Crystal record: FeNi2Sn3 (Cmmm)

This crystal was built from FeCo2Sn3 (Cmmm; itself made from CoSn by substitution) by replacing Co by Ni.

The geometry is from PBEsol (GPAW, 650 eV cutoff) under symmetry constraints. Single-point runs followed with r2SCAN (VASP). Values from the machine-learned potential MACE-MPA-0 follow a separate relaxation.

Computing times, on virtual CPUs of a shared server
Method | k-points | One run
PBEsol (GPAW) | 8×8×9 | 2 min on 8 CPUs
r2SCAN (VASP) | 8×8×9 | not given
MACE-MPA-0 | n/a | under 1 s on 1 CPU
One run is the wall time to compute the 6-atom cell from scratch, at fixed geometry with those k-points, plus any analysis of its bands, orbitals and charges, which differs between methods.

The density of states is a broadened average over interpolated bands, and can be 20% or more from the value at the Fermi level itself. The properties listed below are for a state with no moment on Fe or Ni.

Formation energy (eV/atom): PBEsol gives −0.201, MACE-MPA-0 gives −0.132
Volume per atom (Å³): PBEsol gives 16.69, MACE-MPA-0 gives 17.53
Bulk modulus (GPa): MACE-MPA-0 gives 110
Density of states at E_F (states/eV per atom): PBEsol gives 0.61, r2SCAN gives 0.54
Highest phonon at Γ (cm⁻¹): MACE-MPA-0 gives 241

It has no band gap in PBEsol, and the states at the Fermi level are mainly Fe d and Ni d.

At 0 K, local-orbital PBE in the program SIESTA finds no imaginary vibration at the zone centre.

data_FeNi2Sn3
_symmetry_space_group_name_H-M 'Cmmm'
_symmetry_Int_Tables_number 65
_cell_length_a 5.1
_cell_length_b 9.282
_cell_length_c 4.233
_cell_angle_alpha 90
_cell_angle_beta 90
_cell_angle_gamma 90
loop_
_atom_site_label
_atom_site_fract_x
_atom_site_fract_y
_atom_site_fract_z
Fe1 0 0.5 0
Ni1 0.25 0.25 0
Sn1 0 0.3393 0.5
Sn2 0 0 0